Relaxed structures: Rb3VCO8

One point defect at a time was put into Rb3VCO8: O vacancy (site 4 of 6); O vacancy (site 5 of 6). The perfect cell has 26 atoms. Its lattice was held, and the atoms relaxed.

Rb3VCO8 (Cm), relaxed in SG4 (VASP):
{"group": "Cm", "cell": {"a": 9.291, "b": 9.656, "c": 5.88, "beta": 123.4}, "sites": [["C", "2a", 0.235, 0.5, 0.2592], ["O", "2a", 0.1389, 0.5, 0.3552], ["O", "2a", 0.1484, 0.5, 0.9893], ["O", "2a", 0.3064, 0, 0.5838], ["O", "2a", 0.3979, 0.5, 0.4042], ["O", "4b", 0.2966, 0.1334, 0.9969], ["O", "4b", 0.4305, 0.1984, 0.9785], ["Rb", "2a", 0.0051, 0, 0.0159], ["Rb", "4b", 0.0327, 0.2845, 0.5502], ["V", "2a", 0.4077, 0, 0.9162]]}

A neutral O vacancy (site 4 of 6) in Rb3VCO8 (Cm), 26-atom cell, relaxed in HSE06 (VASP):
25
Lattice="-1.4261 -4.8409 -4.9191 -1.4261 4.8409 -4.9191 9.3454 0 -0.0224" pbc="T T T"
O 3.209 0 -9.828
C 3.399 0 -8.514
O 2.31 0 -7.842
Rb 0.412 -2.075 -7.115
Rb 0.412 2.075 -7.115
O -1.969 0 -7.002
V 7.275 0 -5.416
O 7.281 -1.9 -5.1
O 7.281 1.9 -5.1
O 2.715 -2.964 -4.959
O 5.989 -1.28 -5.019
O -0.093 0 -4.99
O 5.989 1.28 -5.019
O 2.715 2.964 -4.959
O 1.404 -3.559 -4.907
Rb 3.182 0 -4.864
O 1.404 3.559 -4.907
C -0.138 0 -3.668
O 8.024 0 -3.197
O 0.919 0 -2.985
Rb 6.368 -2.129 -2.303
Rb 6.368 2.129 -2.303
O 4.204 0 -2.028
V 4.109 0 -0.42
Rb 9.201 0 -0.043

A neutral O vacancy (site 4 of 6) in Rb3VCO8 (Cm), 26-atom cell, relaxed in PBEsol (VASP):
25
Lattice="-1.3999 -4.782 -4.8858 -1.3999 4.782 -4.8858 9.1433 0 -0.0135" pbc="T T T"
Rb 6.258 0 -9.778
C 3.333 0 -8.471
O 2.192 0 -7.862
Rb 0.394 -2.053 -7.061
Rb 0.394 2.053 -7.061
O -1.929 0 -6.977
V 7.104 0 -5.356
O 7.111 -1.915 -5.053
O 7.111 1.915 -5.053
O 5.81 -1.282 -4.952
O -0.04 0 -4.979
O 5.81 1.282 -4.952
O 2.641 -2.887 -4.92
O 2.641 2.887 -4.92
O 1.319 -3.496 -4.846
Rb 3.137 0 -4.823
O 1.319 3.496 -4.846
C -0.108 0 -3.65
O 7.83 0 -3.193
O 0.939 0 -2.937
Rb 6.232 -2.104 -2.275
Rb 6.232 2.104 -2.275
O 4.12 0 -2.023
V 4.006 0 -0.392
O 6.009 0 -0.019

A neutral O vacancy (site 4 of 6) in Rb3VCO8 (Cm), 26-atom cell, relaxed in r2SCAN (VASP):
25
Lattice="-1.3923 -4.8154 -4.9083 -1.3923 4.8154 -4.9083 9.1138 0 -0.0193" pbc="T T T"
C 3.325 0 -8.528
O 2.174 0 -7.941
Rb 0.413 -2.087 -7.084
Rb 0.413 2.087 -7.084
O -1.943 0 -6.999
V 7.081 0 -5.384
O 7.095 -1.922 -5.09
O 7.095 1.922 -5.09
O 2.637 -2.906 -4.963
O 5.79 -1.283 -4.963
O -0.033 0 -4.996
O 5.79 1.283 -4.963
O 2.637 2.906 -4.963
Rb 3.13 0 -4.868
O 1.316 -3.53 -4.844
O 1.316 3.53 -4.844
C -0.1 0 -3.668
O 7.811 0 -3.218
O 0.943 0 -2.959
Rb 6.219 -2.127 -2.279
Rb 6.219 2.127 -2.279
O 4.075 0 -2.021
V 3.992 0 -0.388
O 5.991 0 -0.036
Rb 9.049 0 -0.031

A neutral O vacancy (site 4 of 6) in Rb3VCO8 (Cm), 26-atom cell, relaxed in SG4 (VASP):
25
Lattice="-1.4194 -4.828 -4.9063 -1.4194 4.828 -4.9063 9.2914 0 -0.0194" pbc="T T T"
O 3.241 0 -9.802
Rb 6.313 0 -9.821
C 3.377 0 -8.485
O 2.254 0 -7.854
Rb 0.383 -2.053 -7.104
Rb 0.383 2.053 -7.104
O -1.936 0 -7
V 7.231 0 -5.387
O 7.236 -1.913 -5.078
O 7.236 1.913 -5.078
O 5.933 -1.284 -4.998
O -0.064 0 -4.99
O 5.933 1.284 -4.998
O 1.378 -3.537 -4.901
O 2.707 -2.943 -4.933
O 2.707 2.943 -4.933
O 1.378 3.537 -4.901
Rb 3.166 0 -4.835
C -0.131 0 -3.663
O 7.958 0 -3.21
O 0.917 0 -2.955
Rb 6.325 -2.116 -2.298
Rb 6.325 2.116 -2.298
O 4.223 0 -2.034
V 4.089 0 -0.407

A neutral O vacancy (site 5 of 6) in Rb3VCO8 (Cm), 26-atom cell, relaxed in HSE06 (VASP):
25
Lattice="-1.4261 -4.8409 -4.9191 -1.4261 4.8409 -4.9191 9.3454 0 -0.0224" pbc="T T T"
Rb -2.765 0.003 -9.816
C 3.223 0.048 -8.478
O 4.401 0.019 -8.026
O 2.183 0.018 -7.751
Rb 0.331 2.053 -7.162
Rb 0.417 -2.097 -7.116
O -1.861 -0.026 -6.956
V 7.361 -0.012 -5.371
O 7.37 1.894 -5.078
O 1.302 3.648 -5.065
O 1.967 -3.381 -4.99
O 7.379 -1.91 -5.046
O 6.083 -1.298 -4.965
O -0.006 -0.007 -4.956
O 6.078 1.275 -4.986
O 4.486 -4.72 -4.883
Rb 3.225 0.057 -4.887
O 2.587 2.981 -4.948
C -0.051 0.004 -3.638
O 8.109 0.006 -3.166
O 1.003 0.011 -2.953
Rb 6.516 2.134 -2.28
Rb 6.463 -2.082 -2.236
O 4.273 0.061 -2.16
V 4.067 0.022 -0.542

A neutral O vacancy (site 5 of 6) in Rb3VCO8 (Cm), 26-atom cell, relaxed in PBEsol (VASP):
25
Lattice="-1.3999 -4.782 -4.8858 -1.3999 4.782 -4.8858 9.1433 0 -0.0135" pbc="T T T"
Rb -2.733 0.011 -9.716
C 3.157 0.035 -8.476
O 2.004 -0.002 -7.912
O 4.262 0.014 -7.858
Rb 0.399 -2.102 -7.082
Rb 0.356 2.061 -7.049
O -1.83 -0.028 -6.937
V 7.181 -0.015 -5.318
O 7.179 -1.93 -5.006
O 0.038 -0.025 -4.95
O 7.205 1.906 -5.032
O 2.51 2.877 -4.971
O 4.54 -4.676 -4.93
O 1.964 -3.228 -4.93
O 5.882 -1.29 -4.902
O 5.9 1.283 -4.923
O 1.263 3.649 -4.927
Rb 3.171 0.011 -4.838
C -0.03 -0.015 -3.624
O 7.906 -0.009 -3.167
O 1.013 -0.01 -2.908
Rb 6.386 2.1 -2.252
Rb 6.287 -2.039 -2.194
O 4.179 0.074 -2.111
V 4.011 0.065 -0.464

A neutral O vacancy (site 5 of 6) in Rb3VCO8 (Cm), 26-atom cell, relaxed in r2SCAN (VASP):
25
Lattice="-1.3923 -4.8154 -4.9083 -1.3923 4.8154 -4.9083 9.1138 0 -0.0193" pbc="T T T"
C 3.162 0.036 -8.509
O 2.021 -0.013 -7.933
O 4.271 0.021 -7.906
Rb 0.386 -2.124 -7.123
Rb 0.368 2.082 -7.084
O -1.856 -0.02 -6.954
V 7.15 -0.01 -5.342
O 7.175 1.918 -5.064
O 1.974 -3.263 -4.965
O 7.162 -1.931 -5.04
O 0.036 -0.019 -4.971
O 2.514 2.905 -5.004
Rb -1.334 -4.794 -4.887
O 4.528 -4.705 -4.94
O 5.857 -1.29 -4.91
Rb 3.166 -0.014 -4.895
O 5.868 1.283 -4.926
O 1.257 3.683 -4.943
C -0.022 -0.013 -3.646
O 7.891 -0.001 -3.188
O 1.022 -0.017 -2.94
Rb 6.361 2.131 -2.258
Rb 6.288 -2.071 -2.199
O 4.159 0.061 -2.124
V 4.002 0.058 -0.478
